Relaxed structures: Sn2Si3Ge5

In Sn2Si3Ge5, every Si atom was replaced by Mo or Pb. Each began in the structure of Sn2Si3Ge5, and the atoms and the lattice relaxed within its symmetry.

Sn2Mo3Ge5 (I-4m2), unstable to distortion according to a learned potential, relaxed in SCAN (VASP):
{"group": "I-4m2", "cell": {"a": 4.682, "c": 21.451}, "sites": [["Ge", "2c", 0, 0.5, 0.25], ["Ge", "4f", 0, 0.5, 0.036], ["Ge", "4f", 0, 0.5, 0.6878], ["Mo", "2b", 0, 0, 0.5], ["Mo", "4e", 0, 0, 0.2344], ["Sn", "4e", 0, 0, 0.1055]]}

Sn2Pb3Ge5 (I-4m2), relaxed in SCAN (VASP):
{"group": "I-4m2", "cell": {"a": 4.419, "c": 31.312}, "sites": [["Ge", "2c", 0, 0.5, 0.25], ["Ge", "4f", 0, 0.5, 0.0511], ["Ge", "4f", 0, 0.5, 0.6476], ["Pb", "2b", 0, 0, 0.5], ["Pb", "4e", 0, 0, 0.3011], ["Sn", "4e", 0, 0, 0.0994]]}
